Relaxed structures: Pd2GeSi

Superlattices of Pd2GeSi and Ni2GeSi were built with (001) interfaces. Each has n planes of Pd and then n of Ni, and n was varied. Indices refer to the conventional cell of the ordered crystal (Pmc21). Each stands free: its atoms and lattice relaxed, so the two kinds of layer share one in-plane lattice. The two pure crystals are given unstrained, in the same structure.

NiPdGeSi (Pm), 1 + 1 superlattice, relaxed in PBE (VASP):
{"group": "Pm", "cell": {"a": 5.549, "b": 3.457, "c": 6.024, "beta": 90.41}, "sites": [["Ge", "1a", 0.2948, 0, 0.6724], ["Ge", "1a", 0.8368, 0, 0.3311], ["Ni", "1a", 0.9907, 0, 0.9428], ["Ni", "1b", 0.0028, 0.5, 0.5653], ["Pd", "1a", 0.4963, 0, 0.0523], ["Pd", "1b", 0.5009, 0.5, 0.4408], ["Si", "1b", 0.1703, 0.5, 0.1664], ["Si", "1b", 0.7075, 0.5, 0.8289]]}

NiPdGeSi (Pm), 2 + 2 superlattice, relaxed in PBE (VASP):
{"group": "Pm", "cell": {"a": 6.015, "b": 3.498, "c": 10.995, "beta": 90.03}, "sites": [["Ge", "1a", 0.3277, 0, 0.5901], ["Ge", "1a", 0.3343, 0, 0.0941], ["Ge", "1a", 0.6688, 0, 0.8624], ["Ge", "1a", 0.669, 0, 0.3218], ["Ni", "1a", 0.0563, 0, 0.2462], ["Ni", "1a", 0.9484, 0, 0.0123], ["Ni", "1b", 0.4395, 0.5, 0.2406], ["Ni", "1b", 0.5623, 0.5, 0.0077], ["Pd", "1a", 0.0514, 0, 0.7605], ["Pd", "1a", 0.9443, 0, 0.4946], ["Pd", "1b", 0.4368, 0.5, 0.7575], ["Pd", "1b", 0.561, 0.5, 0.4904], ["Si", "1b", 0.1664, 0.5, 0.9247], ["Si", "1b", 0.1674, 0.5, 0.3863], ["Si", "1b", 0.8253, 0.5, 0.6583], ["Si", "1b", 0.8412, 0.5, 0.1526]]}
